Relaxed structures from a DFT study of Ga on Al's site in AlAs (F-43m)

They can include metastable forms and reference structures, such as a clean host or a free molecule. Learned potentials proposed many of the starting structures, and made any amorphous part.

A periodic cell (Al26As27Ga), relaxed in r2SCAN:
54
Lattice="-8.5181 0 8.5181 0 8.5181 8.5181 -8.5181 8.5181 0" pbc="T T T"
Al -2.845 2.845 0.003
Al -5.682 5.682 0.003
Al -5.676 2.838 2.841
Al -8.512 5.68 2.837
Al -2.839 5.677 2.84
Al -11.353 8.515 2.839
Al -5.677 8.513 2.842
Al -8.517 11.36 2.845
As -4.258 4.258 4.261
As -7.096 7.096 4.261
As -9.936 9.937 4.26
Al -5.678 5.676 5.681
Al -0.002 5.684 5.684
Al -8.517 8.517 5.679
Al -2.844 8.515 5.677
Al -11.356 11.357 5.68
Al -5.681 11.359 5.681
As -7.099 4.257 7.098
As -9.938 7.098 7.097
As -4.26 7.098 7.101
As -12.777 9.937 7.097
As -7.099 9.937 7.1
As -9.938 12.778 7.1
Ga -8.519 0.021 8.517
Al -5.675 2.841 8.517
Al -8.517 5.679 8.517
Al -2.834 5.684 8.519
Al -11.357 8.518 8.517
Al -5.678 8.519 8.52
Al -8.517 11.359 8.519
As -9.936 4.26 9.938
As -12.775 7.098 9.938
As -7.099 7.098 9.938
As -15.606 9.945 9.948
As -9.937 9.938 9.936
As -4.256 9.935 9.94
As -12.774 12.781 9.937
As -7.095 12.775 9.94
As -9.929 15.619 9.937
Al -5.678 5.68 11.357
Al -8.518 8.519 11.357
Al -11.358 11.357 11.355
As -9.938 7.099 12.777
As -12.779 9.941 12.777
As -7.097 9.937 12.778
As -15.616 12.784 12.781
As -9.938 12.78 12.772
As -12.776 15.617 12.777
Al -8.518 11.36 14.192
Al -11.357 14.197 14.195
Al -14.198 17.033 14.198
As -9.949 9.947 15.606
As -12.781 12.783 15.615
As -15.619 15.619 15.622

A periodic cell (Al26As27Ga, charge -2), relaxed in r2SCAN:
54
Lattice="-8.5181 0 8.5181 0 8.5181 8.5181 -8.5181 8.5181 0" pbc="T T T"
Ga -8.028 8.026 0.487
As -4.282 4.288 4.235
As -7.127 7.127 4.246
As -9.971 9.95 4.239
Al -2.852 2.859 5.664
Al -5.704 5.712 5.66
Al -8.538 8.534 5.669
As -7.099 4.271 7.077
As -9.947 7.103 7.089
As -4.262 7.103 7.092
As -7.107 9.939 7.1
As -12.793 9.952 7.064
As -9.947 12.807 7.091
Al -5.683 2.868 8.511
Al -8.52 5.667 8.515
Al -2.867 5.685 8.542
Al -11.366 8.534 8.498
Al -5.68 8.511 8.525
Al -8.523 11.368 8.513
As -9.957 4.269 9.938
As -12.789 7.126 9.908
As -7.096 7.082 9.942
As -9.938 9.94 9.931
As -4.276 9.963 9.928
As -12.764 12.755 9.934
As -7.122 12.818 9.912
As -15.56 10.072 9.989
As -10.065 15.579 10.018
Al -11.374 5.712 11.333
Al -14.224 8.53 11.33
Al -5.713 11.383 11.324
Al -8.541 14.217 11.344
Al -8.521 2.866 11.352
Al -8.512 8.513 11.358
Al -2.904 8.509 11.358
Al -11.357 11.347 11.384
Al -14.2 14.157 11.358
As -9.944 7.104 12.776
As -12.747 9.903 12.806
As -7.109 9.965 12.761
As -9.917 12.74 12.812
As -15.621 12.751 12.795
As -12.787 15.597 12.767
Al -5.677 8.513 14.132
Al -8.495 5.686 14.173
Al -14.171 11.343 14.201
Al -11.365 14.159 14.19
Al -11.273 8.554 14.284
Al -8.552 11.276 14.277
As -15.534 15.584 15.484
As -12.742 12.739 15.639
As -9.756 9.768 15.799
Al -11.279 11.275 17.002
Al -14.211 14.219 17.011

A periodic cell (Al63As64Ga), relaxed in r2SCAN:
128
Lattice="-11.3574 0 11.3574 0 11.3574 11.3574 -11.3574 11.3574 0" pbc="T T T"
Al -2.846 2.845 0.002
Al -5.681 5.681 0.001
Al -8.522 8.521 0.003
Al -5.677 2.838 2.84
Al -8.516 5.677 2.841
Al -2.839 5.678 2.839
Al -11.352 8.519 2.837
Al -5.678 8.517 2.84
Al -14.193 11.354 2.839
Al -8.517 11.352 2.841
Al -11.357 14.199 2.844
As -4.258 4.258 4.259
As -7.097 7.097 4.26
As -9.936 9.935 4.261
As -12.776 12.776 4.26
Al -5.678 -0.001 5.679
Al -8.517 2.838 5.679
Al -2.838 2.839 5.679
Al -11.357 5.68 5.677
Al -5.678 5.677 5.679
Al 0 5.681 5.681
Al -14.195 8.518 5.678
Al -8.516 8.516 5.68
Al -2.84 8.518 5.679
Al -11.356 11.356 5.679
Al -5.679 11.357 5.678
Al -8.517 14.197 5.679
As -7.098 4.258 7.099
As -9.937 7.097 7.099
As -4.259 7.098 7.099
As -12.777 9.937 7.099
As -7.098 9.937 7.099
As -15.616 12.776 7.098
As -9.937 12.777 7.099
As -12.777 15.617 7.099
Al -5.678 2.839 8.518
Al -14.198 5.68 8.517
Al -8.518 5.677 8.519
Al -2.839 5.679 8.519
Al -17.037 8.518 8.519
Al -11.357 8.518 8.518
Al -5.679 8.517 8.519
Al -0.002 8.523 8.523
Al -14.196 11.357 8.518
Al -8.518 11.357 8.519
Al -2.844 11.354 8.516
Al -11.357 14.197 8.519
Al -5.68 14.197 8.518
Al -8.519 17.038 8.519
As -9.939 4.257 9.937
As -12.777 7.098 9.938
As -7.098 7.097 9.938
As -15.616 9.938 9.938
As -9.938 9.937 9.938
As -4.26 9.937 9.94
As -18.456 12.776 9.935
As -12.777 12.777 9.938
As -7.098 12.777 9.938
As -15.616 15.616 9.938
As -9.938 15.617 9.938
As -12.778 18.456 9.939
Ga -11.359 0.021 11.356
Al -8.515 2.841 11.355
Al -11.357 5.679 11.357
Al -5.677 5.68 11.358
Al -14.197 8.518 11.357
Al -8.518 8.518 11.358
Al -2.834 8.523 11.358
Al -17.036 11.358 11.357
Al -11.357 11.357 11.358
Al -5.679 11.358 11.359
Al -14.197 14.197 11.358
Al -8.518 14.197 11.358
Al -11.357 17.036 11.358
As -12.776 4.259 12.777
As -15.616 7.098 12.777
As -9.938 7.098 12.777
As -18.455 9.937 12.777
As -12.777 9.938 12.777
As -7.098 9.937 12.778
As -21.285 12.784 12.787
As -15.617 12.777 12.777
As -9.938 12.777 12.777
As -4.257 12.774 12.779
As -18.455 15.618 12.777
As -12.777 15.617 12.777
As -7.097 15.615 12.778
As -15.613 18.459 12.775
As -9.935 18.453 12.779
As -12.769 21.297 12.776
Al -8.517 5.679 14.197
Al -11.357 8.518 14.197
Al -5.678 8.518 14.196
Al -14.197 11.357 14.197
Al -8.518 11.357 14.197
Al -17.036 14.197 14.197
Al -11.358 14.197 14.197
Al -14.196 17.038 14.196
As -12.777 7.098 15.617
As -15.616 9.938 15.617
As -9.938 9.938 15.617
As -18.456 12.776 15.616
As -12.777 12.777 15.616
As -7.098 12.776 15.617
As -21.294 15.619 15.619
As -15.617 15.618 15.615
As -9.937 15.615 15.617
As -18.456 18.457 15.617
As -12.774 18.458 15.614
As -15.615 21.295 15.616
Al -8.519 8.518 17.037
Al -11.358 11.357 17.036
Al -14.198 14.197 17.035
Al -17.036 17.037 17.036
As -12.778 9.938 18.455
As -15.618 12.777 18.455
As -9.937 12.776 18.456
As -18.457 15.618 18.456
As -12.779 15.619 18.453
As -21.298 18.46 18.46
As -15.617 18.457 18.455
As -18.456 21.295 18.456
Al -11.358 14.199 19.871
Al -19.877 22.711 19.876
As -12.789 12.786 21.284
As -15.62 15.62 21.294
As -18.459 18.459 21.297
As -21.298 21.298 21.3

A periodic cell (Al26As27Ga), relaxed in HSE06:
54
Lattice="-8.5181 0 8.5181 0 8.5181 8.5181 -8.5181 8.5181 0" pbc="T T T"
Al -2.845 2.845 0.003
Al -5.682 5.682 0.003
Al -5.676 2.838 2.841
Al -8.512 5.68 2.837
Al -2.839 5.677 2.84
Al -11.353 8.515 2.839
Al -5.677 8.513 2.842
Al -8.517 11.36 2.845
As -4.258 4.258 4.261
As -7.096 7.096 4.261
As -9.936 9.937 4.26
Al -5.678 5.676 5.681
Al -0.002 5.684 5.684
Al -8.517 8.517 5.679
Al -2.844 8.515 5.677
Al -11.356 11.357 5.68
Al -5.681 11.359 5.681
As -7.099 4.257 7.098
As -9.938 7.098 7.097
As -4.26 7.098 7.101
As -12.777 9.937 7.097
As -7.099 9.937 7.1
As -9.938 12.778 7.1
Ga -8.519 0.021 8.517
Al -5.675 2.841 8.517
Al -8.517 5.679 8.517
Al -2.834 5.684 8.519
Al -11.357 8.518 8.517
Al -5.678 8.519 8.52
Al -8.517 11.359 8.519
As -9.936 4.26 9.938
As -12.775 7.098 9.938
As -7.099 7.098 9.938
As -15.606 9.945 9.948
As -9.937 9.938 9.936
As -4.256 9.935 9.94
As -12.774 12.781 9.937
As -7.095 12.775 9.94
As -9.929 15.619 9.937
Al -5.678 5.68 11.357
Al -8.518 8.519 11.357
Al -11.358 11.357 11.355
As -9.938 7.099 12.777
As -12.779 9.941 12.777
As -7.097 9.937 12.778
As -15.616 12.784 12.781
As -9.938 12.78 12.772
As -12.776 15.617 12.777
Al -8.518 11.36 14.192
Al -11.357 14.197 14.195
Al -14.198 17.033 14.198
As -9.949 9.947 15.606
As -12.781 12.783 15.615
As -15.619 15.619 15.622

A periodic cell (Al26As27Ga, charge -2), relaxed in HSE06:
54
Lattice="-8.5181 0 8.5181 0 8.5181 8.5181 -8.5181 8.5181 0" pbc="T T T"
Ga -7.727 7.702 0.787
As -4.283 4.291 4.234
As -9.963 9.954 4.242
As -7.126 7.123 4.267
Al -2.855 2.864 5.663
Al -5.701 5.71 5.678
Al -8.538 8.532 5.676
As -7.114 4.261 7.07
As -9.955 7.1 7.082
As -4.251 7.123 7.08
As -12.793 9.955 7.074
As -7.104 9.954 7.084
As -9.948 12.805 7.089
Al -5.7 2.854 8.511
Al -8.529 5.667 8.507
Al -2.859 5.698 8.531
Al -11.36 8.531 8.5
Al -5.677 8.523 8.511
Al -8.529 11.362 8.508
As -9.965 4.26 9.923
As -12.77 7.122 9.91
As -7.113 7.104 9.925
As -15.604 10.027 9.948
As -9.952 9.954 9.933
As -4.264 9.969 9.914
As -12.787 12.772 9.922
As -7.117 12.779 9.919
As -10.038 15.592 9.993
Al -8.524 2.852 11.335
Al -11.357 5.71 11.336
Al -5.694 5.669 11.344
Al -14.235 8.532 11.32
Al -2.881 8.52 11.344
Al -5.705 11.362 11.332
Al -8.536 14.222 11.334
Al -8.526 8.524 11.36
Al -11.376 11.367 11.385
As -9.955 7.122 12.787
As -12.767 9.911 12.786
As -7.124 9.97 12.774
As -15.633 12.77 12.77
As -9.925 12.76 12.796
As -12.797 15.623 12.756
Al -8.505 5.697 14.179
Al -5.691 8.522 14.154
Al -14.169 11.365 14.179
Al -11.378 14.168 14.175
Al -11.277 8.619 14.279
Al -8.612 11.286 14.27
As -15.557 15.591 15.512
As -12.756 12.758 15.629
As -9.767 9.79 15.789
Al -11.285 11.285 16.944
Al -14.219 14.219 17.017

A periodic cell (Al26As27Ga), relaxed in DD-RSH-CAM:
54
Lattice="-8.5181 0 8.5181 0 8.5181 8.5181 -8.5181 8.5181 0" pbc="T T T"
Al -2.845 2.845 0.003
Al -5.682 5.682 0.003
Al -5.676 2.838 2.841
Al -8.512 5.68 2.837
Al -2.839 5.677 2.84
Al -11.353 8.515 2.839
Al -5.677 8.513 2.842
Al -8.517 11.36 2.845
As -4.258 4.258 4.261
As -7.096 7.096 4.261
As -9.936 9.937 4.26
Al -5.678 5.676 5.681
Al -0.002 5.684 5.684
Al -8.517 8.517 5.679
Al -2.844 8.515 5.677
Al -11.356 11.357 5.68
Al -5.681 11.359 5.681
As -7.099 4.257 7.098
As -9.938 7.098 7.097
As -4.26 7.098 7.101
As -12.777 9.937 7.097
As -7.099 9.937 7.1
As -9.938 12.778 7.1
Ga -8.519 0.021 8.517
Al -5.675 2.841 8.517
Al -8.517 5.679 8.517
Al -2.834 5.684 8.519
Al -11.357 8.518 8.517
Al -5.678 8.519 8.52
Al -8.517 11.359 8.519
As -9.936 4.26 9.938
As -12.775 7.098 9.938
As -7.099 7.098 9.938
As -15.606 9.945 9.948
As -9.937 9.938 9.936
As -4.256 9.935 9.94
As -12.774 12.781 9.937
As -7.095 12.775 9.94
As -9.929 15.619 9.937
Al -5.678 5.68 11.357
Al -8.518 8.519 11.357
Al -11.358 11.357 11.355
As -9.938 7.099 12.777
As -12.779 9.941 12.777
As -7.097 9.937 12.778
As -15.616 12.784 12.781
As -9.938 12.78 12.772
As -12.776 15.617 12.777
Al -8.518 11.36 14.192
Al -11.357 14.197 14.195
Al -14.198 17.033 14.198
As -9.949 9.947 15.606
As -12.781 12.783 15.615
As -15.619 15.619 15.622

A periodic cell (Al26As27Ga, charge -2), relaxed in DD-RSH-CAM:
54
Lattice="-8.5181 0 8.5181 0 8.5181 8.5181 -8.5181 8.5181 0" pbc="T T T"
Ga -7.713 7.689 0.801
As -4.278 4.285 4.24
As -9.957 9.951 4.246
As -7.13 7.125 4.266
Al -2.85 2.858 5.668
Al -5.7 5.71 5.673
Al -8.535 8.528 5.684
As -7.12 4.261 7.06
As -9.956 7.092 7.082
As -4.25 7.129 7.072
As -12.789 9.951 7.08
As -7.094 9.957 7.081
As -9.942 12.798 7.095
Al -5.702 2.859 8.502
Al -8.526 5.665 8.509
Al -2.859 5.699 8.523
Al -11.353 8.528 8.503
Al -5.675 8.524 8.511
Al -8.522 11.355 8.514
As -9.974 4.262 9.917
As -12.772 7.123 9.906
As -7.109 7.104 9.929
As -15.611 10.033 9.94
As -9.955 9.957 9.942
As -4.263 9.976 9.911
As -12.786 12.774 9.916
As -7.117 12.784 9.92
As -10.039 15.594 9.994
Al -8.532 2.858 11.333
Al -11.362 5.71 11.336
Al -5.692 5.664 11.346
Al -14.241 8.528 11.314
Al -2.884 8.528 11.345
Al -5.704 11.364 11.333
Al -8.536 14.217 11.338
Al -8.526 8.525 11.363
Al -11.382 11.37 11.387
As -9.963 7.128 12.788
As -12.774 9.904 12.779
As -7.127 9.978 12.775
As -15.638 12.771 12.771
As -9.924 12.761 12.796
As -12.8 15.626 12.753
Al -8.513 5.698 14.179
Al -5.69 8.53 14.152
Al -14.166 11.368 14.173
Al -11.382 14.168 14.171
Al -11.275 8.63 14.28
Al -8.622 11.281 14.274
As -15.556 15.593 15.512
As -12.755 12.76 15.63
As -9.756 9.775 15.801
Al -11.281 11.28 16.935
Al -14.215 14.214 17.016
